Relaxed structures: Mg5ZnO6

One point defect at a time was put into Mg5ZnO6: O vacancy (site 4 of 4); Mg vacancy (site 2 of 3); Mg vacancy (site 3 of 3). The perfect cell has 24 atoms. Its lattice was held, and the atoms relaxed.

A neutral O vacancy (site 4 of 4) in Mg5ZnO6 (Cmmm), 24-atom cell, relaxed in r2SCAN (VASP):
{"group": "C2/m", "cell": {"a": 8.419, "b": 8.418, "c": 6.659, "beta": 108.43}, "sites": [["Mg", "4i", 0.0812, 0.5, 0.3279], ["Mg", "4i", 0.0869, 0, 0.3433], ["Mg", "4i", 0.2367, 0.5, 0.0001], ["Mg", "8j", 0.1674, 0.2507, 0.6699], ["O", "2b", 0, 0.5, 0], ["O", "4e", 0.25, 0.25, 0], ["O", "4i", 0.1671, 0.5, 0.6678], ["O", "4i", 0.1672, 0, 0.6701], ["O", "8j", 0.0851, 0.2489, 0.34], ["Zn", "4g", 0, 0.2169, 0]]}

A neutral Mg vacancy (site 2 of 3) in Mg5ZnO6 (Cmmm), 24-atom cell, spin-polarized, relaxed in r2SCAN (VASP):
23
Lattice="4.2097 0 4.2091 -4.2097 0 4.2091 2.1049 -6.3176 0" pbc="T T T"
O -0.001 -4.225 2.006
O 2.104 -6.306 2.099
Mg 2.105 -4.218 2.103
O 2.107 -2.112 2.106
Zn -0.001 -6.266 2.156
Mg 0.003 -2.14 2.153
Mg -2.067 -6.303 4.209
Mg 2.054 -6.248 4.209
O -2.192 -4.229 4.209
O 2.19 -4.209 4.209
Mg 4.208 -4.192 4.209
Mg -2.05 -2.185 4.209
Mg 2.063 -2.138 4.209
O 4.202 -2.092 4.209
O 0.009 -1.966 4.209
O -2.113 -0.13 4.209
O 2.112 -0.008 4.209
Zn -0.001 -6.266 6.263
O 2.104 -6.306 6.319
Mg 2.105 -4.218 6.315
Mg 0.003 -2.14 6.265
O 2.107 -2.112 6.312
O -0.001 -4.225 6.412

A neutral Mg vacancy (site 2 of 3) in Mg5ZnO6 (Cmmm), 24-atom cell, spin-polarized, relaxed in PBEsol (VASP):
23
Lattice="4.2215 0 4.2209 -4.2215 0 4.2209 2.1108 -6.3329 0" pbc="T T T"
O -0.001 -4.238 2.02
O 2.109 -6.324 2.105
Mg 2.111 -4.231 2.108
O 2.113 -2.114 2.112
Zn -0.002 -6.283 2.162
Mg 0.003 -2.141 2.158
Mg -2.072 -6.313 4.221
Mg 2.06 -6.257 4.221
O -2.202 -4.238 4.221
O 2.201 -4.214 4.221
Mg 4.222 -4.21 4.221
Mg -2.057 -2.193 4.221
Mg 2.07 -2.14 4.221
O 4.215 -2.097 4.221
O 0.008 -1.973 4.221
O -2.118 -0.131 4.221
O 2.117 -0.011 4.221
Zn -0.002 -6.283 6.28
O 2.109 -6.324 6.337
Mg 2.111 -4.231 6.334
Mg 0.003 -2.141 6.284
O 2.113 -2.114 6.33
O -0.001 -4.238 6.422

A neutral Mg vacancy (site 3 of 3) in Mg5ZnO6 (Cmmm), 24-atom cell, spin-polarized, relaxed in r2SCAN (VASP):
23
Lattice="4.2097 0 4.2091 -4.2097 0 4.2091 2.1049 -6.3176 0" pbc="T T T"
Mg 2.103 -6.273 0.045
Zn 0.05 -6.269 2.105
Zn 4.147 -6.226 2.105
O -0.093 -4.238 2.105
Mg 0.036 -2.175 2.105
O 2.106 -1.912 2.105
O -0.017 -0.141 2.105
O -2.105 -4.212 4.109
O 0 -6.312 4.206
Mg 2.103 -6.273 4.164
O 4.209 -6.312 4.212
Mg 0 -4.2 4.21
Mg 4.209 -4.2 4.208
Mg -2.104 -2.162 4.238
Mg 2.106 -2.162 4.18
O 0 -2.118 4.218
O 4.21 -2.118 4.2
O 2.105 -4.212 4.309
O 0.093 -4.244 6.314
Mg 2.106 -4.248 6.314
Mg -0.029 -2.124 6.314
O 2.103 -2.064 6.314
O 0.023 -0.028 6.314

A neutral Mg vacancy (site 3 of 3) in Mg5ZnO6 (Cmmm), 24-atom cell, spin-polarized, relaxed in PBEsol (VASP):
23
Lattice="4.2215 0 4.2209 -4.2215 0 4.2209 2.1108 -6.3329 0" pbc="T T T"
Mg 2.109 -6.289 0.047
Zn 0.048 -6.29 2.11
Zn 4.156 -6.244 2.11
O -0.091 -4.247 2.11
Mg 0.04 -2.177 2.11
O 2.113 -1.912 2.11
O -0.021 -0.139 2.11
O -2.11 -4.221 4.123
O 0 -6.327 4.212
Mg 2.109 -6.289 4.174
O 4.221 -6.327 4.23
Mg 0 -4.214 4.221
Mg 4.222 -4.214 4.221
Mg 2.113 -2.162 4.19
O 0.001 -2.124 4.231
O 4.223 -2.124 4.211
O 2.111 -4.221 4.319
Mg -2.109 -2.162 4.252
O 0.09 -4.26 6.331
Mg 2.111 -4.259 6.331
Mg -0.032 -2.125 6.331
O 2.109 -2.074 6.331
O 0.028 -0.027 6.331
